Crystal record: Ca2MgNi4Sn3 (P-4m2)

Ca2MgNi4Sn3 was modelled from Ca2MgPt4Al3 (P-4m2) by replacing Pt by Ni, then replacing Al by Sn.

The geometry is from r2SCAN (VASP, 450 eV cutoff) under symmetry constraints. Values from the machine-learned potential SevenNet-0 follow a separate relaxation.

Computing times, on virtual CPUs of a shared Intel Xeon server
Method | k-points | One run
r2SCAN (VASP) | 7×7×3 | not given
r2SCAN (GPAW) | 7×7×3 | 13 min on 8 CPUs
LAK (VASP) | 7×7×3 | not given
r2SCAN-L (VASP) | 7×7×3 | not given
SevenNet-0 | n/a | under 1 s on 1 CPU
One run is the wall time to compute the 10-atom cell from scratch, at fixed geometry with those k-points, plus any analysis of its bands, orbitals and charges, which differs between methods.

The properties listed below are for a state with no moment on Ni. The density of states is a broadened average over interpolated bands, and can be 20% or more from the value at the Fermi level itself.

The crystal is tetragonal (P-4m2). Its primitive cell in JSON:
{"lattice_angstrom": [[0.0, 4.3731, 0.0], [0.0, 0.0, 4.3731], [10.1958, 0.0, 0.0]], "species": ["Mg", "Sn", "Sn", "Sn", "Ca", "Ca", "Ni", "Ni", "Ni", "Ni"], "fractional": [[0.0, 0.0, 0.0], [0.5, 0.5, 0.0], [0.0, 0.5, 0.6243], [0.5, 0.0, 0.3757], [0.0, 0.5, 0.2611], [0.5, 0.0, 0.7389], [0.5, 0.5, 0.5], [0.0, 0.0, 0.5], [0.0, 0.5, 0.8684], [0.5, 0.0, 0.1316]]}

Method | Formation energy (eV/atom) | Volume per atom (Å³) | Density of states at E_F (states/eV per atom)
r2SCAN | −0.365 | 19.50 | 0.61
SevenNet-0 | −0.407 | 19.70 | n/a

It has no band gap in r2SCAN, and the states at the Fermi level are mainly Ni d.

At 0 K, SevenNet-0 finds a vibration that is very soft or unstable.